Relaxed structures: Pb2ZrSnO6

In Pb2ZrSnO6, every Sn atom was replaced by Ti, Ge, Ru or Hf. Each began in the structure of Pb2ZrSnO6, and the atoms and the lattice relaxed within its symmetry.

Pb2ZrSnO6 (Amm2), unstable to distortion according to a learned potential, relaxed in PBEsol:
{"group": "Amm2", "cell": {"a": 8.17, "b": 5.838, "c": 5.922}, "sites": [["O", "4c", 0.253, 0, 0.5503], ["O", "4d", 0, 0.2335, 0.7922], ["O", "4e", 0.5, 0.2304, 0.7965], ["Pb", "4c", 0.2529, 0, 0.9568], ["Sn", "2b", 0.5, 0, 0.5148], ["Zr", "2a", 0, 0, 0.5077]]}

Pb2ZrTiO6 (Amm2), relaxed in PBEsol:
{"group": "Amm2", "cell": {"a": 7.926, "b": 5.77, "c": 5.943}, "sites": [["O", "4c", 0.2627, 0, 0.5572], ["O", "4d", 0, 0.2348, 0.7938], ["O", "4e", 0.5, 0.2496, 0.7994], ["Pb", "4c", 0.2597, 0, 0.9572], ["Ti", "2b", 0.5, 0, 0.487], ["Zr", "2a", 0, 0, 0.5117]]}

Pb2ZrGeO6 (Amm2), relaxed in PBEsol:
{"group": "Amm2", "cell": {"a": 7.603, "b": 5.859, "c": 6.053}, "sites": [["Ge", "2b", 0.5, 0, 0.472], ["O", "4c", 0.2721, 0, 0.5595], ["O", "4d", 0, 0.2389, 0.7899], ["O", "4e", 0.5, 0.2473, 0.8089], ["Pb", "4c", 0.2644, 0, 0.9589], ["Zr", "2a", 0, 0, 0.5076]]}

Pb2ZrHfO6 (Amm2), unstable to distortion according to a learned potential, relaxed in PBEsol:
{"group": "Amm2", "cell": {"a": 8.221, "b": 5.842, "c": 5.967}, "sites": [["Hf", "2b", 0.5, 0, 0.5098], ["O", "4c", 0.2511, 0, 0.5562], ["O", "4d", 0, 0.2335, 0.7953], ["O", "4e", 0.5, 0.2353, 0.7937], ["Pb", "4c", 0.2507, 0, 0.9525], ["Zr", "2a", 0, 0, 0.5087]]}

Pb2ZrGeO6 (Amm2), held on the lattice of Pb2ZrSnO6, relaxed in PBEsol:
{"group": "Amm2", "cell": {"a": 8.17, "b": 5.838, "c": 5.922}, "sites": [["Ge", "2b", 0.5, 0, 0.4826], ["O", "4c", 0.2734, 0, 0.5518], ["O", "4d", 0, 0.2381, 0.7892], ["O", "4e", 0.5, 0.2422, 0.8152], ["Pb", "4c", 0.2689, 0, 0.9541], ["Zr", "2a", 0, 0, 0.5107]]}
